Relaxed structures: Mo3CrN4

Biaxial strain was applied to Mo3CrN4 in the (0001) plane. Positive strain is tensile. The atoms and the rest of the lattice relaxed, so that the only stress is the imposed one.

Mo3CrN4 (P-6m2), -1.6% biaxial strain in the (0001) plane, relaxed in PBEsol:
{"group": "P-6m2", "cell": {"a": 2.744, "c": 11.171}, "sites": [["Cr", "1a", 0, 0, 0], ["Mo", "1b", 0, 0, 0.5], ["Mo", "2g", 0, 0, 0.2419], ["N", "2h", "1/3", "2/3", 0.1118], ["N", "2i", "2/3", "1/3", 0.376]]}

Mo3CrN4 (P-6m2), -0.8% biaxial strain in the (0001) plane, relaxed in PBEsol:
{"group": "P-6m2", "cell": {"a": 2.767, "c": 11.125}, "sites": [["Cr", "1a", 0, 0, 0], ["Mo", "1b", 0, 0, 0.5], ["Mo", "2g", 0, 0, 0.242], ["N", "2h", "1/3", "2/3", 0.1121], ["N", "2i", "2/3", "1/3", 0.376]]}

Mo3CrN4 (P-6m2), +0.8% biaxial strain in the (0001) plane, relaxed in PBEsol:
{"group": "P-6m2", "cell": {"a": 2.811, "c": 11.032}, "sites": [["Cr", "1a", 0, 0, 0], ["Mo", "1b", 0, 0, 0.5], ["Mo", "2g", 0, 0, 0.242], ["N", "2h", "1/3", "2/3", 0.1128], ["N", "2i", "2/3", "1/3", 0.3761]]}

Mo3CrN4 (P-6m2), +1.6% biaxial strain in the (0001) plane, relaxed in PBEsol:
{"group": "P-6m2", "cell": {"a": 2.834, "c": 10.986}, "sites": [["Cr", "1a", 0, 0, 0], ["Mo", "1b", 0, 0, 0.5], ["Mo", "2g", 0, 0, 0.242], ["N", "2h", "1/3", "2/3", 0.1131], ["N", "2i", "2/3", "1/3", 0.3761]]}

Mo3CrN4 (P-6m2), +1.6% biaxial strain in the (0001) plane, other dimensions held, relaxed in PBEsol:
{"group": "P-6m2", "cell": {"a": 2.834, "c": 11.079}, "sites": [["Cr", "1a", 0, 0, 0], ["Mo", "1b", 0, 0, 0.5], ["Mo", "2g", 0, 0, 0.242], ["N", "2h", "1/3", "2/3", 0.1132], ["N", "2i", "2/3", "1/3", 0.3764]]}
